Magnetic moments of ReCrO3F2 (P21/m)

The starting structure is that of CuWO3F2 (P21/m), with Cu replaced by Cr, and W replaced by Re.

VASP relaxed the atoms and the lattice in PBE+U, with PBE PAW potentials (O, F, Cr_pv, Re), a 520 eV cutoff, Gaussian smearing of 0.05 eV, U = 3.7 eV on Cr d and 6×2×5 k-points along the computed cell's own vectors. r2SCAN was run once at that geometry, with no U, from the same starting spins. Its potential for Cr has the 3p shell in the core. The spins are collinear and spin–orbit coupling is left out, so no moment has an orbital part. An atom's moment is the part within a sphere round it, so the atoms' moments needn't add up to the cell's. In a test, such moments on V to Ni lay typically 0.2 to 0.4 μB from measured ordered moments. In a test, a search of spin orders like the one below ended with antiparallel spins for three in four known antiferromagnets, and with parallel ones for seven in eight ferromagnets.

Computing times, on virtual CPUs of a shared Intel Xeon server
Method | k-points | Work | Runs | Total CPU time
PBE+U (VASP) | 6×2×5 | 1 cell of 14 atoms, relaxed | 8 | 20 h
r2SCAN (VASP) | 6×2×5 | 1 cell of 14 atoms, fixed geometry | 1 | 4.7 h
A total includes any relaxation, mostly from another method's geometry, and further runs for band edges, spin states, other properties or references, whose cells and meshes can differ.

In a metal, r2SCAN tends to overstate moments. The PBE+U formation energy is against the pure elements, each relaxed by the same method but with no U on Cr. It includes the fitted corrections of Wang et al. (2021) that the Materials Project uses: −0.687 eV for each O, −0.462 eV for each F and −1.999 eV for each Cr. In a test on known compounds, such values lay typically 0.05 eV per atom from measured enthalpies, and over 0.18 in one case of ten. It doesn't show whether the crystal is stable against other compounds.

Property | Method and value
Net spin moment of the 14-atom cell | PBE+U gives 6.00 μB, r2SCAN gives 6.00 μB
Formation energy | PBE+U gives −2.293 eV/atom
Volume | PBE+U gives 13.91 Å³ per atom

In PBE+U the state given has antiparallel spins that don't cancel, and no gap or one of under 0.1 eV. Its spins started with sizes of 4 μB on Cr and 1 μB on Re. The crystal was first relaxed from a start with parallel spins, and two other patterns of signs were then tried at that geometry. The first state is the one given. The nearest other had antiparallel spins that cancel, and lay within 1 meV per atom of Cr or Re of it, above or below. So small a difference leaves the true order open. The relaxation kept the symmetry of the atoms and their starting spins. Any distortions of under 0.02 Å were then averaged out.

The crystal is monoclinic (P21/m). Its 14-atom cell in JSON:
{"lattice_angstrom": [[3.7778, 0.0, -0.0415], [0.0, 9.981, 0.0], [-1.4865, 0.0, 5.1805]], "species": ["O", "O", "O", "O", "O", "O", "F", "F", "F", "F", "Cr", "Cr", "Re", "Re"], "fractional": [[0.1264, 0.6121, 0.8167], [0.8736, 0.3879, 0.1833], [0.8736, 0.1121, 0.1833], [0.2671, 0.25, 0.9234], [0.7329, 0.75, 0.0766], [0.1264, 0.8879, 0.8167], [0.3484, 0.8846, 0.3552], [0.6516, 0.1154, 0.6448], [0.6516, 0.3846, 0.6448], [0.3484, 0.6154, 0.3552], [0.0, 0.5, 0.5], [0.0, 0.0, 0.5], [0.7823, 0.25, 0.963], [0.2177, 0.75, 0.037]]}

Spin moments in μB, in the same order of atoms:
PBE+U: −0.13 −0.13 −0.13 0.03 0.03 −0.13 0.00 0.00 0.00 0.00 3.68 3.68 −0.57 −0.57
r2SCAN: −0.13 −0.13 −0.13 0.05 0.05 −0.13 0.00 0.00 0.00 0.00 3.61 3.61 −0.55 −0.55